Relaxed structures: NiCu2Zn

In NiCu2Zn, every Zn atom was replaced by Ag or Hg. Each began in the structure of NiCu2Zn, and the atoms and the lattice relaxed within its symmetry.

NiCu2Ag (P4/mmm), relaxed in LDA (GPAW):
{"group": "P4/mmm", "cell": {"a": 3.671, "c": 3.557}, "sites": [["Ag", "1c", 0.5, 0.5, 0], ["Cu", "2e", 0, 0.5, 0.5], ["Ni", "1a", 0, 0, 0]]}

NiCu2Hg (P4/mmm), relaxed in PBEsol (VASP):
{"group": "P4/mmm", "cell": {"a": 3.722, "c": 3.81}, "sites": [["Cu", "2e", 0, 0.5, 0.5], ["Hg", "1c", 0.5, 0.5, 0], ["Ni", "1a", 0, 0, 0]]}

NiCu2Hg (P4/mmm), relaxed in LDA (GPAW):
{"group": "P4/mmm", "cell": {"a": 3.676, "c": 3.766}, "sites": [["Cu", "2e", 0, 0.5, 0.5], ["Hg", "1c", 0.5, 0.5, 0], ["Ni", "1a", 0, 0, 0]]}

NiCu2Ag (P4/mmm), held on the lattice of NiCu2Zn, spin-polarized, relaxed in PBEsol (VASP):
{"group": "P4/mmm", "cell": {"a": 3.541, "c": 3.647}, "sites": [["Ag", "1c", 0.5, 0.5, 0], ["Cu", "2e", 0, 0.5, 0.5], ["Ni", "1a", 0, 0, 0]]}

NiCu2Ag (P4/mmm), held on the lattice of NiCu2Zn, spin-polarized, relaxed in LDA (GPAW):
{"group": "P4/mmm", "cell": {"a": 3.495, "c": 3.601}, "sites": [["Ag", "1c", 0.5, 0.5, 0], ["Cu", "2e", 0, 0.5, 0.5], ["Ni", "1a", 0, 0, 0]]}
